Relaxed structures: Eu5Pd2

Films of Eu5Pd2 were cut with (001) or (100) faces. Each has the bulk's composition, and bare surfaces. The in-plane lattice was held at the bulk's, and all atoms relaxed.

The (100) surface of Eu5Pd2 (C2/c), 8.2 Å film, spin-polarized, relaxed in PBEsol:
14
Lattice="6.5946 0 0 0 7.6276 0 0 0 20.1661" pbc="T T F"
Eu 3.873 3.057 6.529
Eu 2.721 6.871 6.529
Pd 2.079 1.443 8.345
Pd 4.515 5.257 8.345
Eu 5.883 0.266 8.538
Eu 0.711 4.08 8.538
Eu 3.87 2.958 10.083
Eu 2.725 6.772 10.083
Eu 0.711 1.837 11.628
Eu 5.883 5.651 11.628
Pd 4.515 0.66 11.821
Pd 2.079 4.474 11.821
Eu 3.873 2.86 13.637
Eu 2.721 6.674 13.637
